Relaxed structures: Cd3Se2Te

One point defect at a time was put into Cd3Se2Te: Cd vacancy (site 2 of 3); Cd vacancy (site 3 of 3); Te vacancy. The perfect cell has 24 atoms. Its lattice was held, and the atoms relaxed.

Cd3Se2Te (Fdd2), relaxed in r2SCAN (our DFT code):
{"group": "Fdd2", "cell": {"a": 8.875, "b": 26.616, "c": 12.539}, "sites": [["Cd", "16b", 0.0004, 0.2555, 0.5004], ["Cd", "16b", 0.0105, 0.0822, 0.9909], ["Cd", "16b", 0.0111, 0.4196, 0.9942], ["Se", "8a", 0, 0, 0.3691], ["Se", "8a", 0, 0, 0.8693], ["Se", "16b", 0.0008, 0.3349, 0.3706], ["Te", "16b", 0.0004, 0.1689, 0.3706]]}

Cd3Se2Te (Fdd2), relaxed in PBEsol (our DFT code):
{"group": "Fdd2", "cell": {"a": 8.795, "b": 26.371, "c": 12.421}, "sites": [["Cd", "16b", 0.0003, 0.2553, 0.5003], ["Cd", "16b", 0.0103, 0.0822, 0.9909], ["Cd", "16b", 0.011, 0.4197, 0.9943], ["Se", "8a", 0, 0, 0.369], ["Se", "8a", 0, 0, 0.8693], ["Se", "16b", 0.0008, 0.3348, 0.3706], ["Te", "16b", 0.0004, 0.1688, 0.3706]]}

Cd3Se2Te (Fdd2), relaxed in vdW-DF3-opt1 (Quantum ESPRESSO):
{"group": "Fdd2", "cell": {"a": 8.84, "b": 26.506, "c": 12.487}, "sites": [["Cd", "16b", 0.0003, 0.2556, 0.5004], ["Cd", "16b", 0.0105, 0.0821, 0.9909], ["Cd", "16b", 0.0113, 0.4197, 0.9942], ["Se", "8a", 0, 0, 0.369], ["Se", "8a", 0, 0, 0.8692], ["Se", "16b", 0.0008, 0.335, 0.3706], ["Te", "16b", 0.0004, 0.1689, 0.3706]]}

Cd3Se2Te (Fdd2), relaxed in LDA (CP2K):
{"group": "Fdd2", "cell": {"a": 8.738, "b": 26.198, "c": 12.341}, "sites": [["Cd", "16b", 0.0003, 0.2555, 0.5004], ["Cd", "16b", 0.0105, 0.0821, 0.9909], ["Cd", "16b", 0.0112, 0.4197, 0.9943], ["Se", "8a", 0, 0, 0.3689], ["Se", "8a", 0, 0, 0.8692], ["Se", "16b", 0.0008, 0.3349, 0.3706], ["Te", "16b", 0.0005, 0.1689, 0.3706]]}

A neutral Cd vacancy (site 2 of 3) in Cd3Se2Te (Fdd2), 24-atom cell, relaxed in r2SCAN (our DFT code):
23
Lattice="-4.4374 0 -6.2694 4.4374 0 -6.2694 -4.4374 -13.3081 0" pbc="T T T"
Se -4.276 -13.3 -10.91
Cd -2.128 -0.555 -9.727
Cd -2.317 -8.975 -9.354
Cd -2.164 -4.506 -9.275
Se -2.379 -6.725 -7.828
Te 2.218 -2.136 -7.814
Se -2.196 -11.04 -7.743
Se -2.14 -2.274 -7.743
Te -6.146 -10.82 -6.984
Cd -4.683 -6.584 -6.368
Cd -0.106 -11.076 -6.192
Cd -0.243 -6.757 -6.23
Cd -4.346 -2.178 -6.207
Cd -0.025 -1.95 -6.105
Te -4.772 -9.195 -5.149
Se -4.258 -13.086 -4.666
Se -4.534 -4.465 -4.736
Te -0.029 -4.425 -4.668
Se -0.148 -8.883 -4.609
Cd -2.39 -4.428 -3.164
Cd -6.387 -13.083 -3.102
Cd -1.823 -8.827 -2.66
Se -2.51 -6.57 -1.571

A neutral Cd vacancy (site 2 of 3) in Cd3Se2Te (Fdd2), 24-atom cell, relaxed in PBEsol (our DFT code):
23
Lattice="-4.3976 0 -6.2105 4.3976 0 -6.2105 -4.3976 -13.1856 0" pbc="T T T"
Se -4.248 -13.172 -10.81
Cd -2.282 -8.9 -9.265
Cd -2.145 -4.459 -9.189
Se -2.351 -6.666 -7.755
Se -2.136 -2.242 -7.678
Te 2.189 -2.111 -7.747
Se -2.219 -10.94 -7.636
Te -6.068 -10.753 -6.91
Cd -4.628 -6.55 -6.291
Cd -0.087 -10.971 -6.159
Cd -0.234 -6.69 -6.168
Cd -4.32 -2.16 -6.144
Cd -0.036 -1.919 -6.056
Te -4.698 -9.134 -5.078
Se -4.249 -12.918 -4.658
Se -4.491 -4.43 -4.691
Se -0.128 -8.807 -4.572
Te -0.028 -4.368 -4.63
Cd 2.256 -0.539 -3.445
Cd -6.344 -12.951 -3.073
Cd -2.364 -4.394 -3.131
Cd -1.783 -8.758 -2.621
Se -2.472 -6.513 -1.544

A neutral Cd vacancy (site 2 of 3) in Cd3Se2Te (Fdd2), 24-atom cell, relaxed in LDA (CP2K):
23
Lattice="-4.3689 0 -6.1704 4.3689 0 -6.1704 -4.3689 -13.099 0" pbc="T T T"
Se -4.221 -13.07 -10.732
Cd -2.124 -0.477 -9.544
Cd -2.261 -8.844 -9.204
Cd -2.125 -4.416 -9.121
Se -2.332 -6.619 -7.708
Te 2.173 -2.098 -7.696
Se -2.229 -10.866 -7.566
Se -2.12 -2.212 -7.609
Te -6.016 -10.726 -6.91
Cd -4.596 -6.522 -6.257
Cd -0.069 -10.899 -6.143
Cd -0.226 -6.646 -6.13
Cd -4.297 -2.141 -6.089
Cd -0.028 -1.89 -5.999
Te -4.639 -9.086 -5.035
Se -4.463 -4.407 -4.663
Se -4.216 -12.798 -4.622
Se -0.116 -8.757 -4.552
Te -0.025 -4.335 -4.596
Cd -6.308 -12.858 -3.051
Cd -2.353 -4.379 -3.106
Cd -1.845 -8.744 -2.67
Se -2.456 -6.501 -1.548

A neutral Cd vacancy (site 3 of 3) in Cd3Se2Te (Fdd2), 24-atom cell, spin-polarized, relaxed in r2SCAN (our DFT code):
23
Lattice="-4.4374 0 -6.2694 4.4374 0 -6.2694 -4.4374 -13.3081 0" pbc="T T T"
Se 0.003 -0.154 -10.995
Cd -2.142 -0.221 -9.458
Cd -2.302 -13.26 -9.427
Cd -2.319 -8.855 -9.255
Cd -2.029 -4.413 -9.303
Te -6.685 -11.17 -7.801
Se -2.205 -11.095 -7.785
Se -2.235 -6.637 -7.768
Se -2.279 -2.259 -7.783
Te 2.373 -2.167 -7.658
Cd -0.012 -6.765 -6.27
Cd -0.125 -2.138 -6.292
Cd -4.348 -11.202 -6.198
Cd -4.433 -6.385 -6.197
Cd -0.104 -11.213 -6.064
Se 0.002 -8.913 -4.651
Te -4.452 -8.805 -4.664
Se -4.441 -4.227 -4.709
Te 0.007 -4.462 -4.621
Se -0.008 -0.031 -4.624
Cd -2.399 -4.436 -3.063
Cd -2.124 -8.778 -3.038
Se -2.211 -6.616 -1.492

A neutral Cd vacancy (site 3 of 3) in Cd3Se2Te (Fdd2), 24-atom cell, spin-polarized, relaxed in PBEsol (our DFT code):
23
Lattice="-4.3976 0 -6.2105 4.3976 0 -6.2105 -4.3976 -13.1856 0" pbc="T T T"
Se 0.003 -0.203 -10.914
Cd -2.116 -0.22 -9.368
Cd -2.289 -13.162 -9.334
Cd -2.299 -8.777 -9.165
Cd -2.008 -4.361 -9.22
Te -6.63 -11.072 -7.727
Se -2.188 -11.004 -7.714
Se -2.219 -6.569 -7.696
Se -2.289 -2.237 -7.693
Te 2.406 -2.154 -7.557
Cd -0.108 -2.118 -6.265
Cd -0.013 -6.7 -6.207
Cd -4.314 -11.097 -6.134
Cd -4.394 -6.31 -6.127
Cd -0.105 -11.13 -6
Se -4.405 -4.135 -4.687
Se 0 -8.841 -4.609
Te -4.413 -8.715 -4.621
Te 0.004 -4.409 -4.58
Se -0.008 -0.041 -4.581
Cd -2.108 -8.698 -3.005
Cd -2.387 -4.378 -3.033
Se -2.19 -6.545 -1.478

A neutral Cd vacancy (site 3 of 3) in Cd3Se2Te (Fdd2), 24-atom cell, spin-polarized, relaxed in LDA (CP2K):
23
Lattice="-4.3689 0 -6.1704 4.3689 0 -6.1704 -4.3689 -13.099 0" pbc="T T T"
Se 0.005 -0.251 -10.86
Cd -2.276 -13.084 -9.274
Cd -2.099 -0.23 -9.308
Cd -1.989 -4.323 -9.162
Cd -2.285 -8.719 -9.103
Te -6.588 -11.006 -7.68
Se -2.173 -10.937 -7.665
Se -2.206 -6.519 -7.649
Se -2.305 -2.225 -7.623
Te 2.419 -2.139 -7.487
Cd -0.013 -6.667 -6.167
Cd -0.109 -2.104 -6.231
Cd -4.286 -11.017 -6.09
Cd -4.366 -6.242 -6.085
Cd -0.105 -11.083 -5.956
Se -4.375 -4.056 -4.674
Se 0 -8.798 -4.582
Te -4.384 -8.642 -4.592
Te 0.005 -4.382 -4.554
Se -0.007 -0.041 -4.552
Cd -2.092 -8.639 -2.983
Cd -2.375 -4.338 -3.014
Se -2.175 -6.494 -1.47

A neutral Te vacancy in Cd3Se2Te (Fdd2), 24-atom cell, relaxed in r2SCAN (our DFT code):
23
Lattice="-4.4374 0 -6.2694 4.4374 0 -6.2694 -4.4374 -13.3081 0" pbc="T T T"
Se -4.456 -13.234 -10.949
Cd -2.239 -13.292 -9.362
Cd -2.24 -0.141 -9.438
Cd -2.319 -8.848 -9.313
Cd -1.609 -4.447 -9.044
Te -6.696 -11.106 -7.802
Se -2.254 -11.09 -7.788
Te 2.089 -2.391 -7.815
Se -2.225 -6.62 -7.735
Se -2.19 -2.264 -7.727
Cd -4.579 -6.553 -6.367
Cd -4.388 -11.402 -6.171
Cd -4.455 -2.139 -6.243
Cd -0.126 -10.916 -6.127
Cd -0.15 -6.106 -5.956
Cd -0.213 -2.898 -5.861
Te -4.459 -8.897 -4.713
Se -0.029 -8.584 -4.66
Se -4.334 -4.402 -4.739
Se -0.038 -0.347 -4.657
Cd -1.832 -4.477 -3.554
Cd -2.176 -8.655 -3.016
Se -2.333 -6.397 -1.587

A neutral Te vacancy in Cd3Se2Te (Fdd2), 24-atom cell, relaxed in PBEsol (our DFT code):
23
Lattice="-4.3976 0 -6.2105 4.3976 0 -6.2105 -4.3976 -13.1856 0" pbc="T T T"
Se -4.416 -13.113 -10.846
Cd -2.223 -13.18 -9.266
Cd -2.298 -8.769 -9.226
Cd -1.589 -4.403 -8.946
Te -6.636 -10.995 -7.727
Se -2.236 -10.992 -7.713
Se -2.21 -6.567 -7.654
Te 2.063 -2.39 -7.748
Se -2.172 -2.231 -7.643
Cd -4.546 -6.492 -6.303
Cd -4.426 -2.126 -6.183
Cd -4.352 -11.299 -6.108
Cd -0.125 -10.815 -6.068
Cd -0.142 -6.051 -5.915
Cd -0.209 -2.875 -5.812
Te -4.417 -8.818 -4.667
Se -4.287 -4.363 -4.69
Se -0.03 -8.502 -4.616
Se -0.04 -0.35 -4.611
Cd -1.789 -4.431 -3.558
Cd 2.176 -0.131 -3.137
Cd -2.158 -8.567 -2.984
Se -2.316 -6.317 -1.579

A neutral Te vacancy in Cd3Se2Te (Fdd2), 24-atom cell, relaxed in vdW-DF3-opt1 (Quantum ESPRESSO):
23
Lattice="-4.4201 0 -6.2437 4.4201 0 -6.2437 -4.4201 -13.2531 0" pbc="T T T"
Se -4.435 -13.175 -10.907
Cd -2.23 -0.139 -9.401
Cd -2.231 -13.242 -9.318
Cd -2.308 -8.811 -9.275
Cd -1.624 -4.427 -9.02
Te -6.669 -11.055 -7.77
Se -2.247 -11.046 -7.754
Te 2.066 -2.399 -7.788
Se -2.219 -6.598 -7.692
Se -2.172 -2.246 -7.681
Cd -4.575 -6.525 -6.345
Cd -4.446 -2.132 -6.224
Cd -4.373 -11.369 -6.14
Cd -0.126 -10.86 -6.099
Cd -0.147 -6.06 -5.923
Cd -0.204 -2.915 -5.825
Te -4.438 -8.867 -4.697
Se -4.305 -4.385 -4.72
Se -0.03 -8.535 -4.642
Se -0.038 -0.367 -4.638
Cd -1.788 -4.454 -3.568
Cd -2.169 -8.609 -2.997
Se -2.341 -6.347 -1.585

A neutral Te vacancy in Cd3Se2Te (Fdd2), 24-atom cell, relaxed in LDA (CP2K):
23
Lattice="-4.3689 0 -6.1704 4.3689 0 -6.1704 -4.3689 -13.099 0" pbc="T T T"
Se -4.384 -13.025 -10.777
Cd -2.203 -0.139 -9.286
Cd -2.205 -13.089 -9.208
Cd -2.284 -8.707 -9.164
Cd -1.619 -4.377 -8.915
Te -6.594 -10.927 -7.677
Se -2.221 -10.918 -7.662
Te 2.047 -2.377 -7.702
Se -2.192 -6.525 -7.595
Se -2.149 -2.219 -7.585
Cd -4.521 -6.443 -6.268
Cd -4.322 -11.232 -6.067
Cd -4.396 -2.114 -6.146
Cd -0.126 -10.736 -6.025
Cd -0.139 -5.985 -5.862
Cd -0.201 -2.875 -5.765
Se -4.252 -4.334 -4.658
Te -4.389 -8.76 -4.639
Se -0.03 -8.433 -4.587
Se -0.037 -0.363 -4.583
Cd -1.76 -4.405 -3.543
Cd -2.144 -8.51 -2.962
Se -2.31 -6.27 -1.571
